Relaxed structures: NaH3Co2Mo2O10

In NaH3Co2Mo2O10, one Co atom in 4 was replaced by Cu or Ga. All runs used one cell of 36 atoms, in which the atoms and the lattice relaxed.

NaH3Co2Mo2O10 (C2/m), spin-polarized, relaxed in r2SCAN:
{"group": "C2/m", "cell": {"a": 9.242, "b": 6.32, "c": 7.61, "beta": 115.78}, "sites": [["Co", "4f", 0.25, 0.25, 0.5], ["H", "2c", 0, 0, 0.5], ["H", "4i", 0.1788, 0, 0.7227], ["Mo", "4i", 0.0797, 0.5, 0.7861], ["Na", "2a", 0, 0, 0], ["O", "4i", 0.1457, 0, 0.5818], ["O", "4i", 0.1695, 0.5, 0.6152], ["O", "4i", 0.2375, 0.5, 0.0179], ["O", "8j", 0.0415, 0.2727, 0.2433]]}

NaH3Co2Mo2O10 (C2/m), spin-polarized, relaxed in r2SCAN+rVV10:
{"group": "C2/m", "cell": {"a": 9.202, "b": 6.264, "c": 7.56, "beta": 115.71}, "sites": [["Co", "4f", 0.25, 0.25, 0.5], ["H", "2c", 0, 0, 0.5], ["H", "4i", 0.1791, 0, 0.7251], ["Mo", "4i", 0.0798, 0.5, 0.7877], ["Na", "2a", 0, 0, 0], ["O", "4i", 0.1459, 0, 0.583], ["O", "4i", 0.1687, 0.5, 0.6145], ["O", "4i", 0.239, 0.5, 0.0203], ["O", "8j", 0.0419, 0.2708, 0.2414]]}

NaH3Co2Mo2O10 (C2/m), spin-polarized, relaxed in PBE0-1/3:
{"group": "C2/m", "cell": {"a": 9.265, "b": 6.382, "c": 7.643, "beta": 115.75}, "sites": [["Co", "4f", 0.25, 0.25, 0.5], ["H", "2c", 0, 0, 0.5], ["H", "4i", 0.1777, 0, 0.7187], ["Mo", "4i", 0.081, 0.5, 0.7866], ["Na", "2a", 0, 0, 0], ["O", "4i", 0.1447, 0, 0.5797], ["O", "4i", 0.1704, 0.5, 0.6192], ["O", "4i", 0.2351, 0.5, 0.015], ["O", "8j", 0.0382, 0.2777, 0.243]]}

Cu substituting for Co in NaH3Co2Mo2O10 (C2/m), 1 in 4, spin-polarized, relaxed in r2SCAN:
36
Lattice="0.0475 -6.3418 -0.0266 1.2 3.1909 6.8301 -9.3509 0.071 -0.0506" pbc="T T T"
Na -4.652 -3.135 -0.039
Na 0 0 0
O -7.159 -3.102 0.055
O -2.555 0.037 0.164
Mo -6.114 0.011 1.386
Mo -1.489 -3.148 1.468
O -5.084 -4.865 1.625
O -0.476 -1.704 1.643
O -5.053 -1.404 1.602
O -0.463 -4.581 1.684
H -2.632 0.043 1.809
H -7.452 -3.168 1.863
O -7.496 -0.064 2.519
O -2.927 -3.123 2.605
O -7.609 -3.158 2.826
O -2.784 0.048 2.789
H -1.858 0.069 3.25
Co 0.624 -1.575 3.402
Co -4.052 -1.54 3.376
Co -4.075 1.631 3.39
Cu 0.6 1.595 3.415
H -6.245 -3.149 3.503
O -0.495 0.078 3.927
O -5.319 -3.128 3.964
O -5.176 0.043 4.147
O -0.608 -3.016 4.233
H -5.471 -3.123 4.944
H -0.651 0.088 4.89
O -7.627 -1.376 5.11
O -7.64 1.502 5.069
O -3.02 1.786 5.128
O -3.05 -1.676 5.151
Mo -6.614 0.068 5.284
Mo -1.99 -3.09 5.367
O -5.548 -3.117 6.589
O -0.944 0.022 6.698

Cu substituting for Co in NaH3Co2Mo2O10 (C2/m), 1 in 4, spin-polarized, relaxed in r2SCAN+rVV10:
36
Lattice="0.0403 -6.2816 -0.0199 1.2102 3.1549 6.793 -9.294 0.0602 -0.0696" pbc="T T T"
Na -4.627 -3.111 -0.045
Na 0 0 0
O -7.116 -3.083 0.064
O -2.523 0.031 0.165
Mo -1.471 -3.124 1.444
Mo -6.075 0.008 1.361
O -5.046 -4.813 1.597
O -0.456 -1.682 1.623
O -5.018 -1.408 1.574
O -0.447 -4.558 1.651
H -7.386 -3.152 1.823
H -2.601 0.035 1.786
O -7.448 -0.056 2.507
O -2.9 -3.101 2.59
O -7.544 -3.142 2.789
O -2.757 0.039 2.767
H -1.829 0.062 3.239
Co 0.625 -1.563 3.387
Co -4.022 -1.533 3.352
Co -4.042 1.608 3.362
Cu 0.605 1.577 3.396
H -6.214 -3.129 3.465
O -5.286 -3.106 3.936
O -0.5 0.076 3.914
O -5.144 0.035 4.114
O -0.595 -3.01 4.197
H -5.443 -3.101 4.918
H -0.657 0.086 4.88
O -3.026 -1.659 5.13
O -7.588 -1.384 5.081
O -7.596 1.491 5.053
O -2.998 1.747 5.107
Mo -1.968 -3.074 5.343
Mo -6.572 0.057 5.26
O -5.52 -3.098 6.539
O -0.927 0.017 6.64

Ga substituting for Co in NaH3Co2Mo2O10 (C2/m), 1 in 4, spin-polarized, relaxed in r2SCAN:
36
Lattice="0.0027 -6.2254 0.0012 1.263 3.1111 6.8318 -9.4232 0.0035 -0.0926" pbc="T T T"
Na -4.71 -3.111 -0.046
Na 0 0 0
O -7.31 -3.092 0.053
O -2.52 -0.006 0.112
Mo -6.215 0.019 1.393
Mo -1.488 -3.113 1.47
O -5.165 -4.802 1.586
O -5.226 -1.423 1.631
O -0.433 -4.558 1.721
O -0.478 -1.666 1.685
H -7.507 -3.189 1.801
H -2.621 0.003 1.776
O -2.927 -3.105 2.559
O -7.638 0.086 2.573
O -7.67 -3.196 2.766
O -2.783 0.006 2.751
H -1.887 0.025 3.218
Co -4.079 -1.555 3.37
Co 0.633 -1.557 3.416
Co -4.08 1.557 3.37
Ga 0.632 1.556 3.416
H -6.27 -3.136 3.523
O -5.375 -3.116 3.989
O -0.488 0.085 3.974
O -0.52 -3.197 4.167
O -5.231 -0.006 4.181
H -0.65 0.078 4.939
H -5.537 -3.114 4.964
O -7.724 1.447 5.019
O -2.931 -1.687 5.109
O -7.68 -1.445 5.055
O -2.993 1.691 5.154
Mo -1.943 -3.13 5.347
Mo -6.67 0.002 5.27
O -5.638 -3.105 6.628
O -0.847 -0.019 6.687

Ga substituting for Co in NaH3Co2Mo2O10 (C2/m), 1 in 4, spin-polarized, relaxed in PBEsol:
36
Lattice="0.021 -6.2101 0.0031 1.2391 3.0975 6.7528 -9.3561 0.0312 -0.0836" pbc="T T T"
Na -4.668 -3.089 -0.04
Na 0 0 0
O -7.23 -3.089 0.073
O -2.549 0.019 0.138
Mo -6.147 0.023 1.395
Mo -1.469 -3.089 1.463
O -5.083 -4.773 1.609
O -5.151 -1.421 1.648
O -0.417 -4.538 1.681
O -0.453 -1.646 1.674
H -2.632 0.023 1.725
H -7.427 -3.154 1.757
O -2.903 -3.084 2.575
O -7.592 0.087 2.552
O -7.578 -3.159 2.745
O -2.781 0.025 2.726
H -1.857 0.039 3.208
Co -4.048 -1.541 3.336
Co -4.059 1.564 3.335
Co 0.63 -1.556 3.378
Ga 0.62 1.549 3.376
H -6.24 -3.121 3.465
O -5.315 -3.106 3.946
O -0.518 0.078 3.928
O -0.504 -3.168 4.12
O -5.194 0.002 4.097
H -5.464 -3.105 4.947
H -0.669 0.073 4.916
O -2.945 -1.66 5.025
O -7.643 -1.435 4.998
O -7.679 1.457 4.991
O -3.013 1.692 5.063
Mo -6.628 0.007 5.21
Mo -1.949 -3.105 5.278
O -5.547 -3.101 6.534
O -0.866 0.008 6.599

Ga substituting for Co in NaH3Co2Mo2O10 (C2/m), 1 in 4, spin-polarized, relaxed in r2SCAN+rVV10:
36
Lattice="0.0062 -6.1749 0.0054 1.2591 3.0805 6.7925 -9.3697 0.0087 -0.0991" pbc="T T T"
Na -4.682 -3.083 -0.047
Na 0 0 0
O -7.253 -3.06 0.065
O -2.497 0 0.12
Mo -6.173 0.017 1.374
Mo -1.473 -3.09 1.451
O -5.12 -4.755 1.568
O -5.183 -1.425 1.608
O -0.418 -4.534 1.7
O -0.46 -1.645 1.661
H -7.447 -3.157 1.774
H -2.598 0.002 1.755
O -2.901 -3.08 2.55
O -7.587 0.082 2.564
O -7.611 -3.165 2.742
O -2.762 0.003 2.732
H -1.865 0.023 3.205
Co -4.052 -1.543 3.349
Co -4.055 1.545 3.347
Co 0.633 -1.547 3.399
Ga 0.63 1.54 3.396
H -6.239 -3.109 3.494
O -5.343 -3.088 3.966
O -0.494 0.079 3.957
O -0.517 -3.168 4.135
O -5.203 -0.006 4.149
H -5.506 -3.088 4.943
H -0.658 0.071 4.925
O -7.644 -1.441 5.038
O -7.687 1.448 4.999
O -2.921 -1.661 5.09
O -2.985 1.669 5.13
Mo -6.632 0.004 5.248
Mo -1.931 -3.103 5.324
O -5.607 -3.086 6.579
O -0.851 -0.026 6.633

Ga substituting for Co in NaH3Co2Mo2O10 (C2/m), 1 in 4, spin-polarized, relaxed in PBE0-1/3:
36
Lattice="0.0052 -6.3051 0.0002 1.2616 3.1514 6.8692 -9.4376 0.0073 -0.0903" pbc="T T T"
O -7.354 -3.105 0.026
Na -4.716 -3.149 -0.045
Na 0 0 0
O -2.519 0 0.077
Mo -6.235 0.046 1.407
Mo -1.48 -3.154 1.48
O -5.234 -4.857 1.551
O -5.238 -1.374 1.646
O -0.475 -1.73 1.672
O -0.457 -4.592 1.764
H -7.53 -3.226 1.845
H -2.651 -0.037 1.773
O -2.893 -3.076 2.548
O -7.653 0.111 2.568
O -2.804 -0.06 2.738
O -7.705 -3.233 2.798
H -1.923 -0.004 3.189
Co -4.085 -1.573 3.39
Co 0.633 -1.577 3.435
Co -4.088 1.579 3.389
Ga 0.631 1.576 3.435
H -6.248 -3.142 3.59
O -5.366 -3.087 4.041
O -0.466 0.086 3.981
O -0.518 -3.257 4.211
O -5.278 -0.07 4.231
H -0.641 0.08 4.934
H -5.52 -3.11 5.006
O -7.713 1.445 5.015
O -2.933 -1.773 5.134
O -7.696 -1.416 5.108
O -2.936 1.711 5.229
Mo -6.691 0.008 5.299
Mo -1.936 -3.193 5.372
O -5.652 -3.146 6.702
O -0.817 -0.041 6.753
